Relaxed structures: Ga3AlAs4

In Ga3AlAs4, every As atom was replaced by P or Sb. Each began in the structure of Ga3AlAs4, and the atoms and the lattice relaxed within its symmetry.

Ga3AlAs4 (P-4m2), relaxed in PBE (VASP):
{"group": "P-4m2", "cell": {"a": 4.066, "c": 11.46}, "sites": [["Al", "1d", 0, 0, 0.5], ["As", "2g", 0, 0.5, 0.376], ["As", "2g", 0, 0.5, 0.8749], ["Ga", "1a", 0, 0, 0], ["Ga", "2f", 0.5, 0.5, 0.2503]]}

Ga3AlAs4 (P-4m2), relaxed in PBEsol+D3 (SIESTA):
{"group": "P-4m2", "cell": {"a": 4.017, "c": 11.318}, "sites": [["Al", "1d", 0, 0, 0.5], ["As", "2g", 0, 0.5, 0.3753], ["As", "2g", 0, 0.5, 0.8751], ["Ga", "1a", 0, 0, 0], ["Ga", "2f", 0.5, 0.5, 0.2499]]}

Ga3AlP4 (P-4m2), relaxed in PBE (VASP):
{"group": "P-4m2", "cell": {"a": 3.896, "c": 10.991}, "sites": [["Al", "1d", 0, 0, 0.5], ["Ga", "1a", 0, 0, 0], ["Ga", "2f", 0.5, 0.5, 0.25], ["P", "2g", 0, 0.5, 0.3756], ["P", "2g", 0, 0.5, 0.875]]}

Ga3AlP4 (P-4m2), relaxed in PBEsol+D3 (SIESTA):
{"group": "P-4m2", "cell": {"a": 3.857, "c": 10.879}, "sites": [["Al", "1d", 0, 0, 0.5], ["Ga", "1a", 0, 0, 0], ["Ga", "2f", 0.5, 0.5, 0.2496], ["P", "2g", 0, 0.5, 0.3749], ["P", "2g", 0, 0.5, 0.8753]]}

Ga3AlSb4 (P-4m2), relaxed in PBE (VASP):
{"group": "P-4m2", "cell": {"a": 4.404, "c": 12.397}, "sites": [["Al", "1d", 0, 0, 0.5], ["Ga", "1a", 0, 0, 0], ["Ga", "2f", 0.5, 0.5, 0.2495], ["Sb", "2g", 0, 0.5, 0.3747], ["Sb", "2g", 0, 0.5, 0.8752]]}

Ga3AlSb4 (P-4m2), relaxed in PBEsol+D3 (SIESTA):
{"group": "P-4m2", "cell": {"a": 4.339, "c": 12.215}, "sites": [["Al", "1d", 0, 0, 0.5], ["Ga", "1a", 0, 0, 0], ["Ga", "2f", 0.5, 0.5, 0.2491], ["Sb", "2g", 0, 0.5, 0.374], ["Sb", "2g", 0, 0.5, 0.8755]]}

Ga3AlP4 (P-4m2), held on the lattice of Ga3AlAs4, relaxed in PBE (VASP):
{"group": "P-4m2", "cell": {"a": 4.066, "c": 11.46}, "sites": [["Al", "1d", 0, 0, 0.5], ["Ga", "1a", 0, 0, 0], ["Ga", "2f", 0.5, 0.5, 0.2505], ["P", "2g", 0, 0.5, 0.3764], ["P", "2g", 0, 0.5, 0.8747]]}

Ga3AlP4 (P-4m2), held on the lattice of Ga3AlAs4, relaxed in PBEsol+D3 (SIESTA):
{"group": "P-4m2", "cell": {"a": 4.017, "c": 11.318}, "sites": [["Al", "1d", 0, 0, 0.5], ["Ga", "1a", 0, 0, 0], ["Ga", "2f", 0.5, 0.5, 0.2499], ["P", "2g", 0, 0.5, 0.3755], ["P", "2g", 0, 0.5, 0.8751]]}
